InGe2Te3 (P-3m1)

This crystal was derived from InSn2Te3 (P-3m1) by replacing Sn by Ge.

Our DFT code relaxed the cell in PBEsol, with our DFT code's soft PAW datasets, plane waves to 420 eV, Gaussian smearing of 0.1 eV. A copy was also relaxed with the machine-learned potential PET-MAD-S 1.6.

Computing times, on virtual CPUs of a shared AMD EPYC server
Method | k-points | One run
PBEsol (our DFT code) | 10×10×4 | 28 s on 1 CPU
r2SCAN (our DFT code) | 10×10×4 | 43 s on 1 CPU
HSE06 (our DFT code) | 8×8×3 | 45 s on 4 CPUs
PET-MAD-S 1.6 | n/a | under 1 s on 1 CPU
One run is the wall time to compute the 6-atom cell from scratch, at fixed geometry with those k-points, plus any analysis of its bands, orbitals and charges, which differs between methods.

The plasma energy is the unscreened one, from the bands' slopes on the Fermi surface, which was sampled on a fine grid of its own, and not on the k-mesh. It is not the plasmon's energy, which is shifted by transitions between bands. Among metals that have been measured, Drude fits to optical data mostly come within 10% of such values for simple and noble metals. They are up to about 40% lower for transition metals and their compounds, and lower still for strongly correlated ones. The mean over directions is a root mean square. The resistivity is only the part that phonons cause in a perfect, ordered crystal, by the Boltzmann equation with harmonic phonons and no thermal expansion. In tests, half of 74 compounds measured 1.1 to 2 times r2SCAN's value, or 1.2 to 2.1 times PBEsol's, in part from their defects. A quarter measured more, carbides often several times as much, and a few about a third less than was computed. The mean over directions is the inverse of the mean conductivity, and is near a polycrystal's value.

The crystal is trigonal (P-3m1). Its primitive cell in JSON:
{"lattice_angstrom": [[4.2232, 0.0, 0.0], [-2.1116, 3.6574, 0.0], [0.0, 0.0, 10.3925]], "species": ["In", "Ge", "Ge", "Te", "Te", "Te"], "fractional": [[0.0, 0.0, 0.0], [0.3333, 0.6667, 0.3386], [0.6667, 0.3333, 0.6614], [0.0, 0.0, 0.5], [0.3333, 0.6667, 0.821], [0.6667, 0.3333, 0.179]]}

At 0 K, PBEsol finds no imaginary vibration in a supercell of 192 atoms, though r2SCAN in our DFT code finds an imaginary vibration in a supercell of 192 atoms, which may only come from too few k-points.

Formation energy (eV/atom): PBEsol gives −0.146, PET-MAD-S 1.6 gives −0.142
Volume per atom (Å³): PBEsol gives 26.75, PET-MAD-S 1.6 gives 27.83
Resistivity from phonons at 300 K (mean over directions), in μΩ cm: PBEsol gives 51.6
Drude plasma energy (mean over directions), in eV: PBEsol gives 4.35

It has no band gap in PBEsol, and the states at the Fermi level are mainly Te p and In s. It has none in HSE06 either. mBEEF in the program VASP has no result, as its relaxation didn't settle in 14 steps.